Relaxed structures: TiCrC2

Biaxial strain was applied to TiCrC2 in the (11-20) plane. Positive strain is tensile. Indices refer to the conventional cell of the ordered crystal (R-3m). On the cubic axes of the simpler crystal in which Ti and Cr aren't told apart, (11-20) is of the type {110}. The atoms and the rest of the lattice relaxed, so that the only stress is the imposed one.

TiCrC2 (R-3m), -1.6% biaxial strain in the (11-20) plane, relaxed in PBEsol (Quantum ESPRESSO):
{"group": "C2/m", "cell": {"a": 4.992, "b": 2.959, "c": 5.015, "beta": 109.38}, "sites": [["C", "4i", 0.246, 0.5, 0.2366], ["Cr", "2a", 0, 0, 0], ["Ti", "2d", 0, 0.5, 0.5]]}

TiCrC2 (R-3m), -0.8% biaxial strain in the (11-20) plane, relaxed in PBEsol (Quantum ESPRESSO):
{"group": "C2/m", "cell": {"a": 5.033, "b": 2.944, "c": 5.055, "beta": 109.38}, "sites": [["C", "4i", 0.2458, 0.5, 0.2366], ["Cr", "2a", 0, 0, 0], ["Ti", "2d", 0, 0.5, 0.5]]}

TiCrC2 (R-3m), +0.8% biaxial strain in the (11-20) plane, relaxed in PBEsol (Quantum ESPRESSO):
{"group": "C2/m", "cell": {"a": 5.114, "b": 2.915, "c": 5.137, "beta": 109.38}, "sites": [["C", "4i", 0.2453, 0.5, 0.2366], ["Cr", "2a", 0, 0, 0], ["Ti", "2d", 0, 0.5, 0.5]]}

TiCrC2 (R-3m), +1.6% biaxial strain in the (11-20) plane, relaxed in PBEsol (Quantum ESPRESSO):
{"group": "C2/m", "cell": {"a": 5.155, "b": 2.902, "c": 5.178, "beta": 109.38}, "sites": [["C", "4i", 0.245, 0.5, 0.2366], ["Cr", "2a", 0, 0, 0], ["Ti", "2d", 0, 0.5, 0.5]]}

TiCrC2 (R-3m), +1.6% biaxial strain in the (11-20) plane, other dimensions held, relaxed in PBEsol (Quantum ESPRESSO):
{"group": "C2/m", "cell": {"a": 5.155, "b": 2.929, "c": 5.178, "beta": 109.38}, "sites": [["C", "4i", 0.2452, 0.5, 0.2366], ["Cr", "2a", 0, 0, 0], ["Ti", "2d", 0, 0.5, 0.5]]}
